Relaxed structures: CaTiF6

Films of CaTiF6 with (001) faces were cut to different thicknesses. Each has the bulk's composition, and bare surfaces. The in-plane lattice was held at the bulk's, and all atoms relaxed.

CaTiF6 (Fm-3m), relaxed in r2SCAN+D3(BJ) (our DFT code):
{"group": "Fm-3m", "cell": {"a": 8.222}, "sites": [["Ca", "4a", 0, 0, 0], ["F", "24e", 0, 0, 0.2728], ["Ti", "4b", 0, 0, 0.5]]}

The (001) surface of CaTiF6 (Fm-3m), 4.1 Å film, relaxed in HSE06 (our DFT code):
8
Lattice="5.8374 0 0 0 5.8374 0 0 0 16.7377" pbc="T T F"
F 0 0 6.573
Ti 0 0 8.369
F 1.358 1.358 8.369
F 4.479 1.358 8.369
Ca 2.919 2.919 8.369
F 1.358 4.479 8.369
F 4.479 4.479 8.369
F 0 0 10.165

The (001) surface of CaTiF6 (Fm-3m), 4.1 Å film, relaxed in PBEsol (our DFT code):
8
Lattice="5.8168 0 0 0 5.8168 0 0 0 16.7377" pbc="T T F"
F 0 0 6.567
Ti 0 0 8.369
F 1.362 1.362 8.369
F 4.455 1.362 8.369
Ca 2.908 2.908 8.369
F 1.362 4.455 8.369
F 4.455 4.455 8.369
F 0 0 10.171

The (001) surface of CaTiF6 (Fm-3m), 4.1 Å film, relaxed in r2SCAN (our DFT code):
8
Lattice="5.8275 0 0 0 5.8275 0 0 0 16.7377" pbc="T T F"
F 0 0 6.565
Ti 0 0 8.369
F 1.36 1.36 8.369
F 4.467 1.36 8.369
Ca 2.914 2.914 8.369
F 1.36 4.467 8.369
F 4.467 4.467 8.369
F 0 0 10.173

The (001) surface of CaTiF6 (Fm-3m), 4.1 Å film, relaxed in r2SCAN+D3(BJ) (our DFT code):
8
Lattice="5.8141 0 0 0 5.8141 0 0 0 16.7377" pbc="T T F"
F 0 0 6.565
Ti 0 0 8.369
F 1.358 1.358 8.369
F 4.456 1.358 8.369
Ca 2.907 2.907 8.369
F 1.358 4.456 8.369
F 4.456 4.456 8.369
F 0 0 10.173

The (001) surface of CaTiF6 (Fm-3m), 4.1 Å film, relaxed in LDA (SIESTA):
8
Lattice="5.7337 0 0 0 5.7337 0 0 0 16.7377" pbc="T T F"
F 0 0 6.58
Ti 0 0 8.369
F 1.347 1.347 8.369
F 4.387 1.347 8.369
Ca 2.867 2.867 8.369
F 1.347 4.387 8.369
F 4.387 4.387 8.369
F 0 0 10.157

The (001) surface of CaTiF6 (Fm-3m), 8.2 Å film, relaxed in HSE06 (our DFT code):
16
Lattice="5.8374 0 0 0 5.8374 0 0 0 20.8508" pbc="T T F"
F 0 0 6.403
Ti 0 0 8.159
F 1.335 1.335 8.257
F 4.503 1.335 8.257
F 1.335 4.503 8.257
F 4.503 4.503 8.257
Ca 2.919 2.919 8.583
F 0 0 10.1
F 2.919 2.919 10.751
Ca 0 0 12.268
F 1.584 1.584 12.594
F 4.253 1.584 12.594
F 1.584 4.253 12.594
F 4.253 4.253 12.594
Ti 2.919 2.919 12.692
F 2.919 2.919 14.448

The (001) surface of CaTiF6 (Fm-3m), 8.2 Å film, relaxed in PBEsol (our DFT code):
16
Lattice="5.8168 0 0 0 5.8168 0 0 0 20.8508" pbc="T T F"
F 0 0 6.399
Ti 0 0 8.162
F 1.338 1.338 8.261
F 4.479 1.338 8.261
F 1.338 4.479 8.261
F 4.479 4.479 8.261
Ca 2.908 2.908 8.597
F 0 0 10.108
F 2.908 2.908 10.743
Ca 0 0 12.254
F 1.571 1.571 12.59
F 4.246 1.571 12.59
F 1.571 4.246 12.59
F 4.246 4.246 12.59
Ti 2.908 2.908 12.689
F 2.908 2.908 14.452

The (001) surface of CaTiF6 (Fm-3m), 8.2 Å film, relaxed in r2SCAN (our DFT code):
16
Lattice="5.8275 0 0 0 5.8275 0 0 0 20.8508" pbc="T T F"
F 0 0 6.4
Ti 0 0 8.165
F 1.338 1.338 8.262
F 4.49 1.338 8.262
F 1.338 4.49 8.262
F 4.49 4.49 8.262
Ca 2.914 2.914 8.58
F 0 0 10.108
F 2.914 2.914 10.742
Ca 0 0 12.27
F 1.576 1.576 12.588
F 4.252 1.576 12.588
F 1.576 4.252 12.588
F 4.252 4.252 12.588
Ti 2.914 2.914 12.686
F 2.914 2.914 14.451

The (001) surface of CaTiF6 (Fm-3m), 8.2 Å film, relaxed in r2SCAN+D3(BJ) (our DFT code):
16
Lattice="5.8141 0 0 0 5.8141 0 0 0 20.8508" pbc="T T F"
F 0 0 6.4
Ti 0 0 8.165
F 1.336 1.336 8.264
F 4.478 1.336 8.264
F 1.336 4.478 8.264
F 4.478 4.478 8.264
Ca 2.907 2.907 8.585
F 0 0 10.107
F 2.907 2.907 10.744
Ca 0 0 12.266
F 1.571 1.571 12.587
F 4.244 1.571 12.587
F 1.571 4.244 12.587
F 4.244 4.244 12.587
Ti 2.907 2.907 12.686
F 2.907 2.907 14.451

The (001) surface of CaTiF6 (Fm-3m), 8.2 Å film, relaxed in LDA (SIESTA):
16
Lattice="5.7337 0 0 0 5.7337 0 0 0 20.8508" pbc="T T F"
F 0 0 6.418
Ti 0 0 8.169
F 1.326 1.326 8.279
F 4.407 1.326 8.279
F 1.326 4.407 8.279
F 4.407 4.407 8.279
Ca 2.867 2.867 8.638
F 0 0 10.094
F 2.867 2.867 10.756
Ca 0 0 12.212
F 1.541 1.541 12.572
F 4.193 1.541 12.572
F 1.541 4.193 12.572
F 4.193 4.193 12.572
Ti 2.867 2.867 12.682
F 2.867 2.867 14.433

The (001) surface of CaTiF6 (Fm-3m), 12.3 Å film, relaxed in r2SCAN+D3(BJ) (our DFT code):
24
Lattice="5.8141 0 0 0 5.8141 0 0 0 24.9638" pbc="T T F"
F 0 0 6.519
Ti 0 0 8.298
F 1.338 1.338 8.34
F 4.476 1.338 8.34
F 1.338 4.476 8.34
F 4.476 4.476 8.34
Ca 2.907 2.907 8.451
F 0 0 10.214
F 2.907 2.907 10.616
Ca 0 0 12.482
F 1.589 1.589 12.482
F 4.225 1.589 12.482
Ti 2.907 2.907 12.482
F 1.589 4.225 12.482
F 4.225 4.225 12.482
F 2.907 2.907 14.348
F 0 0 14.75
Ca 2.907 2.907 16.513
F 1.338 1.338 16.624
F 4.476 1.338 16.624
F 1.338 4.476 16.624
F 4.476 4.476 16.624
Ti 0 0 16.666
F 0 0 18.445

The (001) surface of CaTiF6 (Fm-3m), 12.3 Å film, relaxed in LDA (SIESTA):
24
Lattice="5.7337 0 0 0 5.7337 0 0 0 24.9638" pbc="T T F"
F 0 0 6.593
Ti 0 0 8.358
F 1.327 1.327 8.401
F 4.407 1.327 8.401
F 1.327 4.407 8.401
F 4.407 4.407 8.401
Ca 2.867 2.867 8.507
F 0 0 10.257
F 2.867 2.867 10.632
Ca 0 0 12.482
F 1.56 1.56 12.482
F 4.174 1.56 12.482
Ti 2.867 2.867 12.482
F 1.56 4.174 12.482
F 4.174 4.174 12.482
F 2.867 2.867 14.332
F 0 0 14.707
Ca 2.867 2.867 16.457
Ti 0 0 16.606
F 1.327 1.327 16.563
F 4.407 1.327 16.563
F 1.327 4.407 16.563
F 4.407 4.407 16.563
F 0 0 18.371

The (001) surface of CaTiF6 (Fm-3m), 16.5 Å film, relaxed in HSE06 (our DFT code):
32
Lattice="5.8374 0 0 0 5.8374 0 0 0 29.0768" pbc="T T F"
F 0 0 6.445
Ti 0 0 8.208
F 1.336 1.336 8.274
F 4.501 1.336 8.274
F 1.336 4.501 8.274
F 4.501 4.501 8.274
Ca 2.919 2.919 8.499
F 0 0 10.132
F 2.919 2.919 10.677
Ca 0 0 12.373
F 1.602 1.602 12.518
F 4.236 1.602 12.518
F 1.602 4.236 12.518
F 4.236 4.236 12.518
Ti 2.919 2.919 12.564
F 2.919 2.919 14.408
F 0 0 14.669
Ti 0 0 16.513
F 1.317 1.317 16.559
F 4.52 1.317 16.559
F 1.317 4.52 16.559
F 4.52 4.52 16.559
Ca 2.919 2.919 16.704
F 0 0 18.4
F 2.919 2.919 18.945
Ca 0 0 20.578
F 1.582 1.582 20.803
F 4.255 1.582 20.803
F 1.582 4.255 20.803
F 4.255 4.255 20.803
Ti 2.919 2.919 20.869
F 2.919 2.919 22.632

The (001) surface of CaTiF6 (Fm-3m), 16.5 Å film, relaxed in PBEsol (our DFT code):
32
Lattice="5.8168 0 0 0 5.8168 0 0 0 29.0768" pbc="T T F"
F 0 0 6.456
Ti 0 0 8.226
F 1.339 1.339 8.293
F 4.477 1.339 8.293
F 1.339 4.477 8.293
F 4.477 4.477 8.293
Ca 2.908 2.908 8.527
F 0 0 10.154
F 2.908 2.908 10.685
Ca 0 0 12.373
F 1.588 1.588 12.529
F 4.229 1.588 12.529
F 1.588 4.229 12.529
F 4.229 4.229 12.529
Ti 2.908 2.908 12.578
F 2.908 2.908 14.426
F 0 0 14.651
Ti 0 0 16.499
F 1.32 1.32 16.548
F 4.497 1.32 16.548
F 1.32 4.497 16.548
F 4.497 4.497 16.548
Ca 2.908 2.908 16.704
F 0 0 18.392
F 2.908 2.908 18.923
Ca 0 0 20.55
F 1.569 1.569 20.784
F 4.248 1.569 20.784
F 1.569 4.248 20.784
F 4.248 4.248 20.784
Ti 2.908 2.908 20.851
F 2.908 2.908 22.621

The (001) surface of CaTiF6 (Fm-3m), 16.5 Å film, relaxed in r2SCAN (our DFT code):
32
Lattice="5.8275 0 0 0 5.8275 0 0 0 29.0768" pbc="T T F"
F 0 0 6.449
Ti 0 0 8.221
F 1.339 1.339 8.289
F 4.488 1.339 8.289
F 1.339 4.488 8.289
F 4.488 4.488 8.289
Ca 2.914 2.914 8.506
F 0 0 10.148
F 2.914 2.914 10.679
Ca 0 0 12.376
F 1.593 1.593 12.526
F 4.235 1.593 12.526
F 1.593 4.235 12.526
F 4.235 4.235 12.526
Ti 2.914 2.914 12.571
F 2.914 2.914 14.422
F 0 0 14.655
Ti 0 0 16.506
F 1.321 1.321 16.55
F 4.506 1.321 16.55
F 1.321 4.506 16.55
F 4.506 4.506 16.55
Ca 2.914 2.914 16.7
F 0 0 18.398
F 2.914 2.914 18.929
Ca 0 0 20.571
F 1.575 1.575 20.788
F 4.253 1.575 20.788
F 1.575 4.253 20.788
F 4.253 4.253 20.788
Ti 2.914 2.914 20.856
F 2.914 2.914 22.628

The (001) surface of CaTiF6 (Fm-3m), 16.5 Å film, relaxed in r2SCAN+D3(BJ) (our DFT code):
32
Lattice="5.8141 0 0 0 5.8141 0 0 0 29.0768" pbc="T T F"
F 0 0 6.459
Ti 0 0 8.231
F 1.338 1.338 8.3
F 4.476 1.338 8.3
F 1.338 4.476 8.3
F 4.476 4.476 8.3
Ca 2.907 2.907 8.519
F 0 0 10.156
F 2.907 2.907 10.687
Ca 0 0 12.378
F 1.587 1.587 12.533
F 4.227 1.587 12.533
F 1.587 4.227 12.533
F 4.227 4.227 12.533
Ti 2.907 2.907 12.578
F 2.907 2.907 14.427
F 0 0 14.65
Ti 0 0 16.498
F 1.32 1.32 16.544
F 4.494 1.32 16.544
F 1.32 4.494 16.544
F 4.494 4.494 16.544
Ca 2.907 2.907 16.698
F 0 0 18.39
F 2.907 2.907 18.921
Ca 0 0 20.558
F 1.569 1.569 20.777
F 4.245 1.569 20.777
Ti 2.907 2.907 20.846
F 1.569 4.245 20.777
F 4.245 4.245 20.777
F 2.907 2.907 22.618

The (001) surface of CaTiF6 (Fm-3m), 16.5 Å film, relaxed in LDA (SIESTA):
32
Lattice="5.7337 0 0 0 5.7337 0 0 0 29.0768" pbc="T T F"
F 0 0 6.517
Ti 0 0 8.274
F 1.328 1.328 8.359
F 4.406 1.328 8.359
F 1.328 4.406 8.359
F 4.406 4.406 8.359
Ca 2.867 2.867 8.644
F 0 0 10.185
F 2.867 2.867 10.774
Ca 0 0 12.358
F 1.557 1.557 12.595
F 4.177 1.557 12.595
F 1.557 4.177 12.595
F 4.177 4.177 12.595
Ti 2.867 2.867 12.658
F 2.867 2.867 14.487
F 0 0 14.59
Ti 0 0 16.419
F 1.31 1.31 16.482
F 4.424 1.31 16.482
F 1.31 4.424 16.482
F 4.424 4.424 16.482
Ca 2.867 2.867 16.719
F 0 0 18.303
F 2.867 2.867 18.892
Ca 0 0 20.433
F 1.539 1.539 20.717
F 4.194 1.539 20.717
F 1.539 4.194 20.717
F 4.194 4.194 20.717
Ti 2.867 2.867 20.803
F 2.867 2.867 22.559
